Computed properties of BaSr2AlO4F (I4/mcm)

The starting structure is a calculated one from the Materials Cloud three-dimensional crystals database, as copied in the data set Massive Atomic Diversity.

Our DFT code relaxed the cell in HSE06, with our DFT code's soft PAW datasets, plane waves to 420 eV, Gaussian smearing of 0.02 eV. That geometry also served for mBJ (VASP). A copy was also relaxed with r2SCAN (our DFT code) and the machine-learned potential SevenNet-0.

Computing times, on virtual CPUs of a shared AMD EPYC server
Method | k-points | One run
HSE06 (our DFT code) | 5×5×5 | 42 s on 6 CPUs
r2SCAN (our DFT code) | 5×5×5 | 58 s on 1 CPU
mBJ (VASP) | 5×5×5 | not given
TASK (VASP) | 5×5×5 | not given
DD-PBE0 (our DFT code) | 3×3×3 | 41 s on 2 CPUs
SevenNet-0 | n/a | under 1 s on 1 CPU
One run is the wall time to compute the 18-atom cell from scratch, at fixed geometry with those k-points, plus any analysis of its bands, orbitals and charges, which differs between methods. One run of DD-PBE0 (our DFT code) leaves out the run for its permittivity.

The crystal is tetragonal, I4/mcm (No. 140), with a = 6.902 Å, c = 11.198 Å. Its sites are O 16l (0.138, 0.362, 0.1465); F 4c (0, 0, 0); Al 4b (0, 1/2, 1/4); Sr 8h (0.331, 0.169, 0); Ba 4a (0, 0, 1/4). Sr has 2 F at 2.57 and 6 O at 2.50 to 2.69 Å; Al has 4 O at 1.78 Å.

At 0 K, PBEsol in our DFT code finds no imaginary vibration at the zone centre.

Property | HSE06 | r2SCAN | SevenNet-0 | mBJ
Band gap (eV) | 6.12 | 5.18 | n/a | 6.02
Formation energy (eV/atom) | −3.165 | −3.367 | −3.099 | n/a
Volume per atom (Å³) | 14.82 | 14.82 | 15.33 | n/a
Bulk modulus (GPa) | 96 | 100 | 87 | n/a
Harmonic-mean electron mass (m_e) | 0.381 | 1.117 | n/a | 1.302
Harmonic-mean hole mass (m_e) | 1.81 | 1.93 | n/a | 2.26
Shear modulus (GPa) | 59 | 61 | 52 | n/a
Debye temperature from elasticity (K) | 451 | 459 | 425 | n/a
Highest TO phonon at Γ (cm⁻¹) | n/a | n/a | 687 | n/a

In HSE06 the gap is indirect.